Relaxed structures from a DFT study of Zr on Ta's site in LiTaO3 (R3c)

They can include metastable forms and reference structures, such as a clean host or a free molecule. Learned potentials proposed many of the starting structures, and made any amorphous part.

A periodic cell (Li16O48Ta15Zr, charge +1), relaxed in HSE06:
80
Lattice="5.1374 -8.8982 0 -5.1374 -8.8982 0 -5.1374 -2.9661 -9.201" pbc="T T T"
Li -2.648 -16.312 -9.167
Li -5.099 -11.909 -9.158
Li -2.552 -7.415 -9.147
Ta -5.221 -6.133 -8.575
Ta -5.158 -14.825 -8.469
Ta -7.666 -10.386 -8.483
Ta -2.577 -10.351 -8.488
O -4.216 -19.393 -7.602
O -1.718 -15.147 -7.603
O -1.554 -11.639 -7.592
O -4.158 -16.122 -7.489
O -6.789 -15.025 -7.511
O -4.487 -13.289 -7.535
O -6.696 -11.693 -7.474
O -4.203 -10.584 -7.513
O -7.079 -8.884 -7.491
O -1.924 -8.815 -7.538
O -4.156 -7.286 -7.508
O -4.721 -4.625 -7.16
Li -2.474 -13.348 -7.005
Li -5.164 -17.661 -6.934
Li -5.141 -8.931 -6.824
Li -2.521 -4.47 -6.732
Ta -2.577 -16.32 -6.17
Ta -5.093 -11.881 -6.189
Zr 0.078 -11.61 -6.186
Ta -2.568 -7.42 -6.171
O -0.453 -13.596 -5.972
O -3.606 -17.625 -5.218
O -3.116 -14.745 -5.194
O -6.059 -13.172 -5.185
O -3.378 -12.117 -5.249
O -5.695 -10.36 -5.199
O -3.564 -8.71 -5.194
O -6.081 -7.673 -5.217
O -0.932 -7.618 -5.205
O -3.125 -5.876 -5.204
O -3.362 -3.12 -5.179
O -0.784 -10.262 -5.072
Li -5.046 -6.034 -4.617
Li -0.077 -5.973 -4.62
Li -2.634 -10.378 -4.529
Li -7.644 -10.35 -4.532
Ta -5.136 -8.899 -3.873
Ta -0.035 -8.91 -3.862
Ta -2.568 -4.386 -3.879
Ta -2.748 -13.338 -3.778
O -1.529 -14.572 -3.005
O -1.618 -18.021 -2.903
O 0.938 -13.521 -2.932
O -1.945 -11.826 -2.924
O -4.111 -10.203 -2.902
O 1.006 -10.176 -2.889
O -4.511 -7.347 -2.944
O 0.662 -7.314 -2.944
O -1.546 -5.748 -2.912
O -1.911 -2.905 -2.864
O -4.282 -13.468 -2.829
O -1.629 -9.054 -2.807
Li -2.519 -16.307 -2.276
Li -2.615 -7.363 -2.333
Li -0.051 -2.87 -2.267
Li -0.012 -11.844 -2.237
Ta 0.02 -14.798 -1.604
Ta -2.578 -10.355 -1.55
Ta 2.56 -10.376 -1.55
Ta -0.035 -6.045 -1.604
O -1.05 -16.08 -0.692
O -3.485 -6.159 -0.654
O -0.617 -13.286 -0.619
O 1.546 -11.675 -0.608
O -0.946 -10.597 -0.602
O 1.937 -8.826 -0.628
O -0.999 -7.313 -0.609
O 1.602 -6.105 -0.63
O -0.709 -4.474 -0.613
O -0.938 -1.702 -0.557
O -3.614 -11.655 -0.532
O -3.244 -8.889 -0.547
Li 5.041 -8.82 -0.056

A periodic cell (Li16O48Ta15Zr, charge -1), relaxed in HSE06:
80
Lattice="5.1374 -8.8982 0 -5.1374 -8.8982 0 -5.1374 -2.9661 -9.201" pbc="T T T"
Li -5.142 -11.847 -9.197
Li -7.683 -7.413 -9.182
Li -2.571 -7.429 -9.189
Li 0.004 -11.86 -9.138
Ta -5.137 -14.83 -8.478
Ta -7.703 -10.372 -8.481
Ta -2.578 -10.382 -8.48
Ta -5.13 -5.937 -8.48
O -4.204 -19.432 -7.573
O -1.616 -11.716 -7.567
O -4.451 -4.433 -7.573
O -4.133 -16.137 -7.514
O -6.771 -15.04 -7.518
O -1.633 -15.049 -7.517
O -4.502 -13.3 -7.521
O -6.697 -11.682 -7.512
O -4.214 -10.587 -7.519
O -7.064 -8.842 -7.524
O -1.94 -8.846 -7.521
O -4.131 -7.249 -7.514
Li -2.548 -13.354 -6.868
Li -5.138 -8.896 -6.893
Li -0.012 -8.903 -6.872
Li -2.565 -4.438 -6.863
Ta -2.576 -16.313 -6.174
Ta -5.131 -11.873 -6.176
Zr 0.003 -11.864 -6.179
Ta -2.561 -7.41 -6.174
O -3.565 -17.627 -5.214
O -3.224 -14.803 -5.215
O -1.049 -13.264 -5.188
O -6.111 -13.183 -5.212
O -3.498 -12.068 -5.214
O -5.756 -10.334 -5.216
O -0.684 -10.247 -5.189
O -3.57 -8.714 -5.209
O -6.073 -7.63 -5.211
O -0.934 -7.593 -5.208
O -3.202 -5.883 -5.222
O -3.398 -3.168 -5.181
Li -2.567 -10.372 -4.576
Li -5.138 -5.935 -4.599
Li -2.555 -1.48 -4.577
Li 0.004 -5.928 -4.534
Ta -2.536 -13.351 -3.89
Ta -5.138 -8.898 -3.884
Ta -0.019 -8.923 -3.889
Ta -2.582 -4.417 -3.889
O -1.633 -18.013 -2.919
O -1.576 -14.662 -2.88
O -4.206 -13.565 -2.932
O 0.931 -13.556 -2.913
O -1.932 -11.815 -2.916
O -4.129 -10.201 -2.915
O 1.006 -10.207 -2.908
O -1.637 -9.095 -2.884
O -4.508 -7.368 -2.92
O 0.63 -7.363 -2.93
O -1.558 -5.753 -2.926
O -1.919 -2.924 -2.885
Li 0 -11.864 -2.259
Li -2.553 -7.392 -2.262
Li 2.543 -7.413 -2.261
Li 0.018 -2.99 -2.27
Ta 0.003 -14.836 -1.579
Ta -2.57 -10.38 -1.577
Ta 2.575 -10.38 -1.577
Ta 0.002 -5.932 -1.611
O -0.998 -16.134 -0.611
O -0.619 -13.298 -0.616
O -3.571 -11.705 -0.638
O 1.566 -11.683 -0.609
O -0.933 -10.597 -0.61
O -3.197 -8.856 -0.615
O 1.929 -8.84 -0.642
O -1.006 -7.237 -0.631
O -3.485 -6.138 -0.637
O 1.635 -6.147 -0.629
O -0.622 -4.4 -0.633
O -0.936 -1.689 -0.607

A periodic cell (Li16O48Ta15Zr, net moment 1 μB), relaxed in HSE06:
80
Lattice="5.1374 -8.8982 0 -5.1374 -8.8982 0 -5.1374 -2.9661 -9.201" pbc="T T T"
Li -2.56 -16.297 -9.198
Li -5.124 -11.883 -9.18
Li -2.577 -7.439 -9.176
Ta -5.157 -14.839 -8.487
Ta -7.675 -10.369 -8.502
Ta -2.584 -10.387 -8.478
Ta -5.116 -5.933 -8.481
O -4.213 -19.368 -7.6
O -4.448 -4.412 -7.587
O -4.116 -16.105 -7.503
O -6.777 -15.046 -7.52
O -1.617 -15.015 -7.505
O -4.533 -13.286 -7.538
O -6.717 -11.67 -7.492
O -1.63 -11.735 -7.544
O -4.216 -10.593 -7.512
O -1.939 -8.852 -7.525
O -7.057 -8.83 -7.533
O -4.127 -7.247 -7.513
Li -2.646 -13.359 -7.042
Li -5.153 -17.723 -6.872
Li -5.122 -8.9 -6.883
Li -2.562 -4.458 -6.859
Zr 0.075 -11.75 -6.283
Ta -2.543 -16.319 -6.189
Ta -5.127 -11.881 -6.169
Ta -2.567 -7.423 -6.174
O -3.558 -17.593 -5.213
O -3.125 -14.742 -5.227
O -6.113 -13.184 -5.202
O -3.476 -12.094 -5.218
O -5.757 -10.344 -5.211
O -0.67 -10.249 -5.186
O -3.565 -8.726 -5.205
O -6.053 -7.647 -5.221
O -0.926 -7.598 -5.222
O -3.187 -5.893 -5.218
O -3.424 -3.175 -5.183
O -0.921 -13.332 -5.11
Li -2.555 -10.387 -4.591
Li 2.579 -10.381 -4.553
Li -0.02 -5.95 -4.561
Li -5.061 -6.048 -4.538
Ta -5.142 -8.92 -3.882
Ta -0.021 -8.909 -3.885
Ta -2.594 -4.427 -3.886
Ta -2.643 -13.365 -3.813
O -1.633 -18.018 -2.919
O 0.897 -13.562 -2.937
O -4.26 -13.526 -2.898
O -1.912 -11.825 -2.949
O -4.124 -10.211 -2.913
O 1.008 -10.191 -2.911
O -1.638 -9.091 -2.887
O -4.529 -7.365 -2.931
O 0.624 -7.331 -2.943
O -1.575 -5.752 -2.906
O -1.938 -2.926 -2.891
O -1.624 -14.652 -2.848
Li 0.005 -11.858 -2.264
Li -2.585 -7.396 -2.298
Li 2.535 -7.429 -2.255
Li -0.032 -2.953 -2.227
Ta -0.007 -14.843 -1.576
Ta -2.567 -10.379 -1.584
Ta 2.565 -10.385 -1.579
Ta -0.027 -5.95 -1.582
O -3.484 -6.141 -0.653
O -1.001 -16.144 -0.607
O -0.621 -13.307 -0.606
O -3.567 -11.71 -0.646
O 1.559 -11.683 -0.61
O -0.932 -10.605 -0.624
O -3.191 -8.861 -0.613
O 1.932 -8.843 -0.636
O -1.002 -7.268 -0.618
O 1.617 -6.155 -0.619
O -0.631 -4.412 -0.615
O -0.932 -1.703 -0.624
Li -0.005 -0.017 -0.017

A periodic cell (Li16O48Ta15Zr, charge +3), relaxed in DD-RSH-CAM:
80
Lattice="5.1374 -8.8982 0 -5.1374 -8.8982 0 -5.1374 -2.9661 -9.201" pbc="T T T"
Li -7.575 -16.397 -9.125
Li -5.093 -11.901 -9.143
Ta -5.02 -6.141 -8.778
Ta -5.143 -14.787 -8.48
Ta -2.606 -10.365 -8.475
Ta -7.653 -10.317 -8.467
O -4.201 -19.27 -7.527
O -3.974 -15.978 -7.478
O -6.719 -15.082 -7.484
O -4.561 -13.229 -7.544
O -1.586 -11.671 -7.539
O -4.204 -10.591 -7.48
O -7.078 -8.756 -7.51
O -1.939 -8.837 -7.535
O -4.121 -7.244 -7.522
O -6.737 -11.616 -7.418
O -4.624 -4.609 -7.297
O -1.368 -14.662 -7.212
Li -5.17 -17.543 -7.019
Li -2.729 -13.185 -6.997
Li -5.127 -8.878 -6.858
Li -2.472 -4.495 -6.713
O -0.445 -13.996 -6.385
Zr 0.064 -11.558 -6.297
Ta -5.148 -11.855 -6.165
Ta -2.575 -7.449 -6.165
Ta -2.6 -16.356 -6.061
O -3.578 -17.618 -5.154
O -6.126 -13.151 -5.188
O -3.431 -12.165 -5.23
O -3.574 -8.718 -5.186
O -6.063 -7.666 -5.193
O -0.913 -7.666 -5.226
O -3.123 -5.912 -5.193
O -3.515 -3.233 -5.179
O -3.089 -14.754 -5.126
O -5.718 -10.357 -5.149
O -0.739 -10.308 -5.042
Li -0.132 -5.97 -4.679
Li -2.638 -10.425 -4.599
Li -4.978 -6.146 -4.493
Li -2.537 -1.549 -4.489
Ta -5.14 -8.908 -3.859
Ta -0.051 -8.926 -3.86
Ta -2.612 -4.421 -3.876
Ta -2.786 -13.335 -3.718
O -1.602 -18.034 -2.866
O -1.561 -14.551 -2.933
O 0.912 -13.576 -2.92
O -1.97 -11.81 -2.935
O -4.103 -10.181 -2.869
O 1.005 -10.151 -2.869
O -4.541 -7.35 -2.926
O 0.621 -7.326 -2.916
O -1.562 -5.733 -2.881
O -1.982 -2.895 -2.914
O -4.322 -13.458 -2.774
O -1.64 -9.029 -2.796
Li -5.251 -11.729 -2.523
Li -0.017 -11.867 -2.295
Li 2.604 -7.434 -2.256
Li -2.655 -7.304 -2.335
Ta -0.02 -14.82 -1.584
Ta 2.552 -10.38 -1.555
Ta -2.527 -10.281 -1.585
Ta -0.044 -6.068 -1.613
O -1.068 -16.098 -0.66
O -3.502 -6.206 -0.656
O -0.556 -13.307 -0.558
O -3.512 -11.731 -0.588
O 1.575 -11.674 -0.589
O -0.931 -10.613 -0.608
O 1.959 -8.849 -0.599
O -1.019 -7.291 -0.572
O 1.575 -6.138 -0.603
O -0.905 -1.771 -0.609
O -3.224 -8.919 -0.479
O -0.755 -4.493 -0.531
Li -0.098 -17.763 -0.279
Li 2.399 -13.413 -0.125

A periodic cell (Li16O48Ta15Zr, charge +2, net moment 1 μB), relaxed in DD-RSH-CAM:
80
Lattice="5.1374 -8.8982 0 -5.1374 -8.8982 0 -5.1374 -2.9661 -9.201" pbc="T T T"
Li -2.715 -16.335 -9.174
Li -5.096 -11.925 -9.152
Li -2.547 -7.43 -9.145
Ta -5.244 -6.205 -8.653
Ta -5.175 -14.819 -8.48
Ta -7.644 -10.359 -8.485
Ta -2.565 -10.367 -8.471
O -4.192 -19.296 -7.575
O -1.661 -15.083 -7.559
O -4.121 -16.065 -7.488
O -6.775 -15.052 -7.499
O -4.544 -13.269 -7.541
O -1.541 -11.67 -7.535
O -6.702 -11.646 -7.453
O -4.175 -10.603 -7.487
O -7.077 -8.841 -7.507
O -1.939 -8.833 -7.521
O -4.153 -7.25 -7.513
Li -2.627 -13.357 -7.171
O -4.643 -4.586 -7.21
Li -5.158 -17.562 -6.958
Li -5.13 -8.92 -6.822
Li -7.512 -13.363 -6.713
Ta -2.563 -16.302 -6.161
Ta -5.093 -11.863 -6.171
Zr 0.106 -11.489 -6.223
Ta -2.58 -7.426 -6.168
O -0.154 -13.657 -6.103
O -3.612 -17.579 -5.212
O -3.057 -14.715 -5.191
O -6.097 -13.153 -5.2
O -3.422 -12.127 -5.212
O -5.705 -10.353 -5.186
O -3.584 -8.695 -5.189
O -6.081 -7.674 -5.201
O -0.949 -7.631 -5.202
O -3.126 -5.881 -5.2
O -3.424 -3.142 -5.167
O -0.774 -10.26 -5.047
Li -0.116 -5.97 -4.674
Li -2.633 -10.384 -4.521
Li -4.995 -6.161 -4.487
Li -2.524 -1.462 -4.514
Ta -5.15 -8.915 -3.871
Ta -0.045 -8.9 -3.852
Ta -2.575 -4.398 -3.87
Ta -2.773 -13.34 -3.744
O -1.542 -14.554 -2.971
O -1.612 -18.04 -2.884
O 0.933 -13.554 -2.933
O -1.976 -11.823 -2.92
O -4.114 -10.178 -2.886
O 1.012 -10.152 -2.883
O -4.548 -7.351 -2.936
O 0.662 -7.32 -2.936
O -1.545 -5.745 -2.913
O -1.937 -2.912 -2.868
O -4.296 -13.484 -2.794
O -1.624 -9.064 -2.796
Li -2.638 -7.358 -2.36
Li -2.503 -16.33 -2.273
Li -0.031 -11.846 -2.263
Li -5.199 -11.749 -2.34
Ta 0.006 -14.8 -1.59
Ta 2.549 -10.387 -1.554
Ta -0.025 -6.082 -1.621
Ta -2.595 -10.352 -1.536
O -1.051 -16.084 -0.668
O -3.496 -6.173 -0.66
O -0.605 -13.296 -0.598
O -3.633 -11.661 -0.55
O 1.534 -11.663 -0.601
O -0.965 -10.614 -0.6
O 1.971 -8.852 -0.591
O -1.006 -7.313 -0.605
O 1.579 -6.148 -0.599
O -0.747 -4.525 -0.61
O -0.945 -1.739 -0.56
O -3.24 -8.896 -0.514
Li -0.094 -17.744 -0.228

A periodic cell (Li16O48Ta15Zr, charge +1), relaxed in DD-RSH-CAM:
80
Lattice="5.1374 -8.8982 0 -5.1374 -8.8982 0 -5.1374 -2.9661 -9.201" pbc="T T T"
Li -2.649 -16.312 -9.172
Li -5.097 -11.912 -9.168
Li -2.551 -7.418 -9.154
Ta -5.221 -6.135 -8.576
Ta -5.159 -14.823 -8.468
Ta -7.666 -10.385 -8.478
Ta -2.578 -10.349 -8.489
O -4.207 -19.404 -7.601
O -1.711 -15.16 -7.596
O -1.542 -11.621 -7.592
O -4.149 -16.107 -7.486
O -6.779 -15.044 -7.506
O -4.505 -13.286 -7.535
O -6.683 -11.676 -7.469
O -4.19 -10.6 -7.506
O -7.096 -8.879 -7.491
O -1.94 -8.814 -7.535
O -4.146 -7.27 -7.504
O -4.728 -4.624 -7.168
Li -2.468 -13.346 -7.017
Li -5.164 -17.648 -6.95
Li -5.139 -8.931 -6.832
Li -2.503 -4.474 -6.731
Ta -2.578 -16.32 -6.164
Ta -5.092 -11.882 -6.185
Zr 0.088 -11.613 -6.189
Ta -2.567 -7.419 -6.168
O -0.44 -13.589 -5.994
O -3.616 -17.607 -5.213
O -3.098 -14.746 -5.189
O -6.069 -13.162 -5.185
O -3.388 -12.132 -5.242
O -5.679 -10.357 -5.197
O -3.575 -8.694 -5.19
O -6.089 -7.687 -5.217
O -0.943 -7.633 -5.202
O -3.108 -5.87 -5.206
O -3.365 -3.133 -5.169
O -0.757 -10.267 -5.058
Li -5.042 -6.034 -4.639
Li -0.095 -5.979 -4.631
Li -7.645 -10.353 -4.538
Li -2.624 -10.38 -4.54
Ta -5.139 -8.898 -3.871
Ta -0.036 -8.909 -3.858
Ta -2.568 -4.385 -3.875
Ta -2.757 -13.339 -3.77
O -1.527 -14.553 -2.996
O -1.613 -18.037 -2.901
O 0.945 -13.536 -2.93
O -1.971 -11.826 -2.92
O -4.106 -10.185 -2.896
O 1.015 -10.158 -2.882
O -4.53 -7.342 -2.946
O 0.638 -7.313 -2.937
O -1.542 -5.737 -2.908
O -1.926 -2.905 -2.858
O -4.283 -13.482 -2.824
O -1.624 -9.072 -2.808
Li -2.521 -16.313 -2.279
Li -2.619 -7.365 -2.349
Li -0.057 -2.868 -2.282
Li -0.017 -11.843 -2.243
Ta 0.018 -14.798 -1.602
Ta -0.036 -6.047 -1.605
Ta -2.58 -10.356 -1.546
Ta 2.559 -10.375 -1.548
O -1.057 -16.068 -0.689
O -3.492 -6.172 -0.655
O -0.597 -13.284 -0.617
O 1.537 -11.661 -0.603
O -0.956 -10.615 -0.599
O -3.227 -8.887 -0.551
O 1.955 -8.825 -0.624
O -1.011 -7.3 -0.602
O 1.593 -6.122 -0.627
O -0.692 -4.477 -0.605
O -0.948 -1.718 -0.558
O -3.624 -11.641 -0.536
Li -0.099 -17.715 -0.08

A periodic cell (Li16O48Ta15Zr, charge -1), relaxed in DD-RSH-CAM:
80
Lattice="5.1374 -8.8982 0 -5.1374 -8.8982 0 -5.1374 -2.9661 -9.201" pbc="T T T"
Li -7.683 -7.413 -9.191
Li -2.572 -7.429 -9.197
Li 0.004 -11.86 -9.145
Ta -5.137 -14.829 -8.479
Ta -7.702 -10.371 -8.482
Ta -2.58 -10.381 -8.483
Ta -5.129 -5.939 -8.482
O -4.192 -19.445 -7.572
O -1.61 -11.698 -7.566
O -4.468 -4.437 -7.572
O -4.127 -16.12 -7.511
O -6.76 -15.054 -7.515
O -1.621 -15.062 -7.513
O -4.52 -13.303 -7.517
O -6.691 -11.665 -7.509
O -4.204 -10.6 -7.517
O -1.957 -8.85 -7.517
O -7.081 -8.844 -7.522
O -4.124 -7.234 -7.513
Li -2.547 -13.352 -6.875
Li -5.138 -8.896 -6.902
Li -0.011 -8.905 -6.879
Li -2.567 -4.438 -6.871
Ta -2.575 -16.313 -6.175
Ta -5.131 -11.872 -6.177
Zr 0.003 -11.863 -6.181
Ta -2.561 -7.41 -6.175
O -3.571 -17.61 -5.212
O -3.207 -14.806 -5.211
O -6.117 -13.167 -5.208
O -1.056 -13.247 -5.181
O -3.509 -12.082 -5.211
O -5.74 -10.337 -5.212
O -0.666 -10.251 -5.181
O -3.576 -8.698 -5.206
O -6.083 -7.643 -5.208
O -0.945 -7.606 -5.205
O -3.185 -5.886 -5.22
O -3.41 -3.183 -5.174
Li -7.693 -10.38 -4.586
Li -2.566 -10.372 -4.584
Li -5.139 -5.934 -4.607
Li 0.003 -5.928 -4.542
Ta -2.536 -13.351 -3.89
Ta -5.138 -8.898 -3.885
Ta -0.018 -8.923 -3.889
Ta -2.583 -4.417 -3.889
O -1.621 -18.028 -2.917
O -1.57 -14.645 -2.877
O -4.197 -13.579 -2.928
O 0.942 -13.57 -2.909
O -1.95 -11.818 -2.912
O -4.122 -10.183 -2.913
O 1.012 -10.19 -2.905
O -1.625 -9.109 -2.88
O -4.526 -7.371 -2.917
O 0.614 -7.365 -2.927
O -1.551 -5.738 -2.923
O -1.937 -2.927 -2.881
Li 0 -11.864 -2.267
Li -2.553 -7.392 -2.27
Li 2.542 -7.412 -2.269
Li 0.017 -2.99 -2.278
Ta 0.002 -14.835 -1.581
Ta -2.569 -10.38 -1.579
Ta 2.575 -10.38 -1.578
Ta 0.002 -5.931 -1.612
O -1.004 -16.116 -0.608
O -0.601 -13.301 -0.612
O -3.578 -11.689 -0.636
O 1.559 -11.665 -0.606
O -0.944 -10.612 -0.607
O -3.178 -8.86 -0.612
O 1.946 -8.842 -0.64
O -1.011 -7.221 -0.63
O -3.496 -6.152 -0.636
O 1.625 -6.16 -0.627
O -0.606 -4.403 -0.632
O -0.948 -1.704 -0.604
Li -0.005 -8.881 -0.005

A periodic cell (Li16O48Ta15Zr, net moment 1 μB), relaxed in DD-RSH-CAM:
80
Lattice="5.1374 -8.8982 0 -5.1374 -8.8982 0 -5.1374 -2.9661 -9.201" pbc="T T T"
Li -5.124 -11.885 -9.189
Li -2.579 -7.44 -9.184
Ta -5.158 -14.84 -8.486
Ta -7.675 -10.365 -8.5
Ta -2.582 -10.385 -8.478
Ta -5.116 -5.932 -8.482
O -4.206 -19.382 -7.591
O -4.465 -4.411 -7.586
O -4.108 -16.088 -7.5
O -6.768 -15.063 -7.517
O -1.608 -15.027 -7.499
O -4.549 -13.285 -7.538
O -6.71 -11.652 -7.489
O -1.622 -11.719 -7.543
O -4.206 -10.608 -7.509
O -1.956 -8.853 -7.521
O -7.072 -8.829 -7.534
O -4.12 -7.231 -7.51
Li -2.651 -13.357 -7.063
Li -5.152 -17.717 -6.882
Li -5.121 -8.9 -6.892
Li -2.562 -4.461 -6.87
Zr 0.078 -11.75 -6.286
Ta -2.547 -16.318 -6.186
Ta -5.129 -11.882 -6.168
Ta -2.566 -7.424 -6.174
O -3.568 -17.576 -5.211
O -3.111 -14.746 -5.22
O -6.121 -13.17 -5.2
O -3.483 -12.112 -5.219
O -5.737 -10.345 -5.207
O -0.651 -10.254 -5.178
O -3.574 -8.709 -5.203
O -6.062 -7.659 -5.218
O -0.936 -7.616 -5.22
O -3.171 -5.893 -5.215
O -3.429 -3.187 -5.179
O -0.909 -13.318 -5.101
Li -2.552 -10.39 -4.603
Li 2.581 -10.382 -4.559
Li -0.034 -5.955 -4.569
Li -5.055 -6.052 -4.544
Ta -5.143 -8.922 -3.88
Ta -0.02 -8.908 -3.885
Ta -2.592 -4.425 -3.885
Ta -2.647 -13.368 -3.812
O -1.625 -18.034 -2.917
O 0.909 -13.58 -2.932
O -4.249 -13.537 -2.896
O -1.933 -11.826 -2.947
O -4.117 -10.194 -2.909
O 1.017 -10.175 -2.908
O -1.627 -9.108 -2.883
O -4.548 -7.362 -2.933
O 0.604 -7.33 -2.938
O -1.568 -5.739 -2.901
O -1.956 -2.927 -2.887
O -1.618 -14.635 -2.841
Li 0.003 -11.859 -2.275
Li -2.586 -7.398 -2.31
Li 2.532 -7.428 -2.263
Li -0.035 -2.954 -2.233
Ta -0.007 -14.845 -1.571
Ta -2.57 -10.379 -1.582
Ta 2.566 -10.384 -1.577
Ta -0.026 -5.945 -1.585
O -3.49 -6.157 -0.653
O -1.009 -16.129 -0.605
O -0.602 -13.307 -0.603
O -3.577 -11.694 -0.643
O 1.551 -11.666 -0.607
O -0.941 -10.622 -0.623
O -3.172 -8.861 -0.609
O 1.949 -8.844 -0.632
O -1.011 -7.253 -0.613
O 1.606 -6.168 -0.616
O -0.617 -4.412 -0.609
O -0.942 -1.72 -0.623
Li -5.142 -8.917 -0.038
Li -2.561 -4.432 -0.008
